Crystal record: Sr2PbMnO6 (P-3m1)

The starting structure is that of BaMnO3 (P6_3mc), with Ba replaced by Sr and half of the Mn replaced by Pb in one ordered arrangement.

How was it computed?
We optimised the atoms and lattice with plane-wave PBEsol in our DFT code, keeping the symmetry. We then ran the hybrid PBE0 (our DFT code) and rVV10+U (VASP; U = 4 eV on Mn d) on the result.

Computing times, on virtual CPUs of a shared Intel Xeon (Granite Rapids) server
Method | k-points | One run
PBEsol (our DFT code) | 5×5×4 | 25 s on 1 CPU
rVV10+U (VASP) | 5×5×4 | not given
mBJ (VASP) | 5×5×4 | not given
PBE0 (our DFT code) | 3×3×3 | 2.4 min on 2 CPUs
One run is the wall time to compute the 10-atom cell from scratch, at fixed geometry with those k-points, plus any analysis of its bands, orbitals and charges, which differs between methods.

A machine-learned potential finds that this structure, once disturbed, distorts and gains at least 56 meV per atom. Spin-orbit coupling is left out of the properties listed below, though the crystal holds Pb. The formation energy's elemental references include antiferromagnetic fcc Mn. Bulk Sr2PbMnO6 was computed with parallel spins. At its relaxed geometry under PBEsol, the lower of two antiparallel starts ends about 55 meV per magnetic atom lower, so the moment, gap and stability given are not the ground state's.

What does the calculation predict?
Property | Method and value
Band gap (eV) | PBEsol gives 0.36, PBE0 gives 3.27, rVV10+U gives 1.14
Formation energy (eV/atom) | PBEsol gives −1.920
Spin moment per atom (μB) | PBEsol gives 0.30, PBE0 gives 0.30, rVV10+U gives 0.30
Volume per atom (Å³) | PBEsol gives 14.72

In PBEsol the valence edge is mainly Mn d and O p; the conduction edge is mainly Mn d and Pb s.

What is known of its stability?
At 0 K, PBEsol finds it unstable in this magnetic order.

Where are the atoms?
The crystal is trigonal (P-3m1). Its primitive cell in POSCAR format:
Sr2PbMnO6
1.0
5.5741 0 0
-2.7871 4.8274 0
0 0 5.4697
O Mn Sr Pb
6 1 2 1
Direct
0.1572 0.8428 0.6778
0.1572 0.3143 0.6778
0.6857 0.8428 0.6778
0.8428 0.1572 0.2607
0.8428 0.6857 0.2607
0.3143 0.1572 0.2607
0 0 0.4692
0.6667 0.3333 0.6009
0.3333 0.6667 0.3375
0 0 0.9692